Relaxed structures: MgPd2As

One point defect at a time was put into MgPd2As: Mg vacancy; Pd-on-Mg antisite; Mg-on-As antisite. The perfect cell has 32 atoms. Its lattice was held, and the atoms relaxed.

MgPd2As (Pnma), relaxed in PBEsol:
{"group": "Pnma", "cell": {"a": 6.631, "b": 7.061, "c": 5.585}, "sites": [["As", "4c", 0.1213, 0.75, 0.3617], ["Mg", "4c", 0.0179, 0.25, 0.1567], ["Pd", "8d", 0.2005, 0.048, 0.5686]]}

A neutral Mg vacancy in MgPd2As (Pnma), 32-atom cell, relaxed in r2SCAN:
31
Lattice="-6.6593 0 -5.6157 6.6593 0 -5.6157 0 -7.12 -5.6157" pbc="T T T"
Pd 1.316 -6.784 -13.572
As -0.832 -5.34 -13.447
Mg -0.087 -1.777 -12.086
As -4.213 -5.34 -11.881
As 2.494 -5.34 -11.933
Pd 4.603 -6.803 -11.705
Pd -1.993 -6.748 -11.703
Pd -1.993 -3.932 -11.703
Pd 1.978 -3.226 -10.779
As -2.476 -1.803 -10.534
Mg 0.066 -5.34 -10.388
Mg -3.245 -5.34 -9.255
Mg 3.424 -5.34 -9.257
As 0.831 -1.764 -9.141
Pd -1.32 -3.245 -8.857
Pd 5.321 -3.174 -8.849
Pd -1.338 -0.386 -8.849
Pd 1.343 -6.778 -7.974
Pd -5.344 -3.896 -7.956
Pd 1.343 -3.902 -7.974
As -0.808 -5.34 -7.65
Mg -3.416 -1.799 -7.581
Mg 3.243 -1.761 -7.581
Mg -0.087 -1.783 -6.471
Pd -2.056 -3.877 -6.09
Pd 2.054 -3.176 -5.184
Pd -4.605 -0.384 -5.184
Pd 1.978 -0.334 -5.163
As -2.476 -1.757 -4.918
As 0.831 -1.796 -3.525
Pd -1.32 -0.315 -3.242

A neutral Mg vacancy in MgPd2As (Pnma), 32-atom cell, relaxed in PBEsol:
31
Lattice="-6.6315 0 -5.5848 6.6315 0 -5.5848 0 -7.0605 -5.5848" pbc="T T T"
Pd 1.31 -6.733 -13.522
As -0.801 -5.295 -13.34
Mg -0.105 -1.756 -12.038
As 2.507 -5.295 -11.914
Pd -1.982 -6.697 -11.618
Pd 4.596 -6.744 -11.598
Pd -1.982 -3.894 -11.618
Pd 1.973 -3.199 -10.747
As -2.495 -1.793 -10.43
Mg 0.082 -5.295 -10.306
Mg -3.217 -5.295 -9.223
Mg 3.433 -5.295 -9.238
As 0.8 -1.75 -9.135
Pd -1.314 -3.227 -8.779
Pd 5.297 -3.15 -8.779
Pd -1.334 -0.38 -8.779
Pd 1.345 -6.726 -7.963
Pd 1.345 -3.864 -7.963
Pd -5.321 -3.857 -7.937
As -0.768 -5.295 -7.543
Mg -3.419 -1.788 -7.517
Mg 3.213 -1.743 -7.517
Mg -0.104 -1.774 -6.453
As 2.464 -5.295 -6.281
Pd -2.036 -3.847 -6.013
Pd 2.03 -3.165 -5.178
Pd -4.601 -0.365 -5.178
Pd 1.973 -0.331 -5.162
As -2.495 -1.737 -4.845
As 0.8 -1.78 -3.55
Pd -1.314 -0.303 -3.195

A neutral Pd-on-Mg antisite in MgPd2As (Pnma), 32-atom cell, relaxed in r2SCAN:
32
Lattice="-6.6593 0 -5.6157 6.6593 0 -5.6157 0 -7.12 -5.6157" pbc="T T T"
Pd 1.342 -6.783 -13.607
As -0.837 -5.34 -13.43
Mg -0.115 -1.805 -12.098
As 2.51 -5.34 -11.944
Pd -2.001 -6.754 -11.686
Pd -2.001 -3.926 -11.686
Pd 4.654 -6.791 -11.635
Pd 1.966 -3.228 -10.831
As -2.495 -1.815 -10.52
Mg 0.072 -5.34 -10.378
Mg -3.229 -5.34 -9.276
Mg 3.433 -5.34 -9.284
As 0.822 -1.784 -9.142
Pd -1.351 -3.256 -8.835
Pd 5.316 -3.181 -8.839
Pd -1.343 -0.379 -8.839
Pd 1.351 -6.766 -8.025
Pd -5.318 -3.897 -7.991
Pd 1.351 -3.914 -8.025
As -0.788 -5.34 -7.605
Mg -3.427 -1.797 -7.564
Mg 3.233 -1.763 -7.564
Mg -0.115 -1.755 -6.482
As 2.385 -5.34 -6.266
Pd -2.005 -3.889 -6.019
Pd 2.016 -3.158 -5.194
Pd -4.644 -0.402 -5.194
Pd 1.966 -0.332 -5.216
As -2.495 -1.745 -4.904
Pd 0.277 -5.34 -4.729
As 0.822 -1.776 -3.527
Pd -1.351 -0.304 -3.219

A neutral Pd-on-Mg antisite in MgPd2As (Pnma), 32-atom cell, relaxed in PBEsol:
32
Lattice="-6.6315 0 -5.5848 6.6315 0 -5.5848 0 -7.0605 -5.5848" pbc="T T T"
Pd 1.318 -6.722 -13.585
As -0.802 -5.295 -13.323
Mg -0.135 -1.745 -12.048
As 2.495 -5.295 -11.936
Pd -1.966 -6.703 -11.593
Pd -1.966 -3.888 -11.593
Pd 4.583 -6.743 -11.535
Pd 1.936 -3.193 -10.811
As -2.514 -1.818 -10.401
Mg 0.083 -5.295 -10.26
Mg 3.45 -5.295 -9.274
Mg -3.184 -5.295 -9.222
As 0.786 -1.772 -9.142
Pd 5.289 -3.16 -8.775
Pd -1.342 -0.37 -8.775
Pd -1.322 -3.251 -8.735
Pd 1.386 -6.72 -8.013
Pd -5.314 -3.868 -8
Pd 1.386 -3.87 -8.013
Mg -3.425 -1.792 -7.501
Mg 3.206 -1.738 -7.501
As -0.687 -5.295 -7.4
Mg -0.135 -1.785 -6.464
As 2.453 -5.295 -6.286
Pd -2.048 -3.847 -5.95
Pd 2 -3.163 -5.184
Pd -4.632 -0.367 -5.184
Pd 1.936 -0.338 -5.226
Pd 0.214 -5.295 -4.815
As -2.514 -1.712 -4.817
As 0.786 -1.758 -3.557
Pd -1.322 -0.28 -3.151

A neutral Mg-on-As antisite in MgPd2As (Pnma), 32-atom cell, relaxed in r2SCAN:
32
Lattice="-6.6593 0 -5.6157 6.6593 0 -5.6157 0 -7.12 -5.6157" pbc="T T T"
Pd 1.28 -6.757 -13.682
As -0.811 -5.34 -13.254
Mg 2.841 -5.34 -12.18
Mg -0.089 -1.943 -12.105
Pd -2.033 -6.772 -11.615
Pd -2.033 -3.908 -11.615
Pd 4.911 -6.835 -11.542
Pd 2.077 -3.215 -10.794
As -2.521 -1.797 -10.474
Mg 0.188 -5.34 -10.406
Mg -3.255 -5.34 -9.44
Mg 3.429 -5.34 -9.308
As 0.788 -1.785 -9.169
Pd -1.403 -3.228 -8.785
Pd 5.216 -3.204 -8.757
Pd -1.443 -0.356 -8.757
Pd 1.299 -6.774 -8.055
Pd -5.379 -3.923 -8.067
Pd 1.299 -3.906 -8.055
As -0.877 -5.34 -7.675
Mg -3.498 -1.877 -7.517
Mg 3.161 -1.683 -7.517
Mg -0.089 -1.617 -6.489
As 2.461 -5.34 -6.404
Pd -1.749 -3.845 -5.926
Pd 1.897 -3.216 -5.269
Pd -4.763 -0.344 -5.269
Pd 2.077 -0.345 -5.178
As -2.521 -1.763 -4.859
Mg 0.157 -5.34 -4.669
As 0.788 -1.775 -3.553
Pd -1.403 -0.332 -3.169

A neutral Mg-on-As antisite in MgPd2As (Pnma), 32-atom cell, relaxed in PBEsol:
32
Lattice="-6.6315 0 -5.5848 6.6315 0 -5.5848 0 -7.0605 -5.5848" pbc="T T T"
Pd 1.273 -6.712 -13.62
As -0.783 -5.295 -13.155
Mg 2.828 -5.295 -12.128
Mg -0.095 -1.907 -12.053
Pd 4.877 -6.785 -11.463
Pd -2.022 -6.72 -11.541
Pd -2.022 -3.871 -11.541
Pd 2.057 -3.186 -10.748
As -2.537 -1.783 -10.381
Mg 0.18 -5.295 -10.332
Mg -3.242 -5.295 -9.388
Mg 3.426 -5.295 -9.275
As 0.756 -1.769 -9.16
Pd -1.389 -3.209 -8.723
Pd 5.205 -3.18 -8.697
Pd -1.426 -0.351 -8.697
Pd 1.291 -6.722 -8.018
Pd -5.359 -3.879 -8.035
Pd 1.291 -3.869 -8.018
As -0.838 -5.295 -7.593
Mg -3.488 -1.848 -7.471
Mg 3.143 -1.682 -7.471
Mg -0.095 -1.623 -6.468
As 2.485 -5.295 -6.404
Pd -1.755 -3.806 -5.878
Pd 1.91 -3.196 -5.25
Pd -4.721 -0.335 -5.25
Pd 2.057 -0.344 -5.163
As -2.537 -1.747 -4.796
Mg 0.163 -5.295 -4.644
As 0.756 -1.761 -3.575
Pd -1.389 -0.322 -3.138
